Relaxed structures: ScInAlN3

Films of ScInAlN3 with (11-20) faces were cut to different thicknesses. Each has the bulk's composition, and bare surfaces. The in-plane lattice was held at the bulk's, and all atoms relaxed.

The (11-20) surface of ScInAlN3 (P3m1), 4.7 Å film, relaxed in PBEsol (GPAW):
18
Lattice="7.601 0 0 0 5.404 0 0 0 16.122" pbc="T T F"
In 5.087 0.956 6.35
N 3.713 2.811 6.469
Sc 2.405 4.617 6.533
N 1.142 0.971 6.598
N 6.63 4.311 6.658
Al 0.035 2.57 6.769
N 3.63 0.023 8.061
N 6.469 1.626 8.061
Sc 2.554 1.873 8.061
N 1.258 3.631 8.061
In 5.051 3.629 8.061
Al 0.022 5.38 8.061
Al 0.035 2.57 9.353
N 1.142 0.971 9.524
N 6.63 4.311 9.464
Sc 2.405 4.617 9.589
N 3.713 2.811 9.653
In 5.087 0.956 9.772

The (11-20) surface of ScInAlN3 (P3m1), 6.2 Å film, relaxed in PBEsol (GPAW):
24
Lattice="7.601 0 0 0 5.404 0 0 0 17.683" pbc="T T F"
In 5.095 0.919 6.407
N 3.727 2.747 6.434
Sc 2.444 4.569 6.532
N 1.161 1.011 6.637
N 6.566 4.35 6.597
Al 0.031 2.635 6.921
Al 0.024 5.4 7.791
N 3.699 0.018 7.934
In 5.059 3.598 7.939
N 6.441 1.63 8.024
Sc 2.52 1.849 7.951
N 1.237 3.699 7.978
In 5.059 0.896 9.744
N 1.237 0.997 9.705
N 3.699 2.72 9.749
N 6.441 4.332 9.659
Sc 2.52 4.551 9.732
Al 0.024 2.698 9.892
Al 0.031 5.337 10.761
N 1.161 3.713 11.046
N 6.566 1.648 11.086
N 3.727 0.045 11.249
Sc 2.444 1.867 11.151
In 5.095 3.621 11.276

The (11-20) surface of ScInAlN3 (P3m1), 7.8 Å film, relaxed in PBEsol (GPAW):
30
Lattice="7.601 0 0 0 5.404 0 0 0 19.244" pbc="T T F"
In 5.17 0.858 6.362
N 3.797 2.612 6.391
Sc 2.297 4.681 6.522
N 1.126 0.991 6.656
N 6.591 4.435 6.67
Al 0.033 2.636 6.89
In 5.041 3.569 7.917
N 3.655 5.374 7.935
Sc 2.556 1.859 7.969
N 1.22 3.642 8.047
Al 0.012 0.025 8.085
N 6.489 1.734 8.112
In 5.072 0.849 9.622
N 1.182 0.93 9.622
Al 0.006 2.678 9.622
N 3.766 2.727 9.622
N 6.548 4.485 9.622
Sc 2.462 4.559 9.622
N 6.489 1.734 11.131
Al 0.012 0.025 11.159
N 1.22 3.642 11.197
Sc 2.556 1.859 11.275
In 5.041 3.569 11.327
N 3.655 5.374 11.309
Al 0.033 2.636 12.354
N 1.126 0.991 12.588
N 6.591 4.435 12.574
Sc 2.297 4.681 12.722
In 5.17 0.858 12.882
N 3.797 2.612 12.853

The (11-20) surface of ScInAlN3 (P3m1), 9.4 Å film, relaxed in PBEsol (GPAW):
36
Lattice="7.601 0 0 0 5.404 0 0 0 20.8049" pbc="T T F"
In 5.15 0.885 6.375
N 3.739 2.688 6.372
Sc 2.351 4.613 6.52
N 1.123 0.978 6.677
N 6.584 4.413 6.665
Al 0.034 2.631 6.924
Sc 2.548 1.842 7.927
In 5.027 3.582 7.887
N 3.676 5.397 7.902
Al 0.017 0.01 8.026
N 1.237 3.653 8.024
N 6.458 1.712 8.09
In 5.098 0.877 9.634
N 3.744 2.724 9.63
N 6.542 4.469 9.645
N 1.181 0.93 9.669
Sc 2.472 4.532 9.656
Al 0.027 2.699 9.771
Al 0.027 5.401 11.034
Sc 2.472 1.83 11.149
N 1.181 3.632 11.136
N 3.744 0.022 11.175
N 6.542 1.767 11.16
In 5.098 3.579 11.17
N 6.458 4.414 12.715
N 1.237 0.951 12.781
Al 0.017 2.712 12.779
In 5.027 0.88 12.918
N 3.676 2.695 12.903
Sc 2.548 4.544 12.878
Al 0.034 5.333 13.881
N 6.584 1.711 14.14
N 1.123 3.68 14.128
Sc 2.351 1.911 14.285
In 5.15 3.587 14.43
N 3.739 5.39 14.433
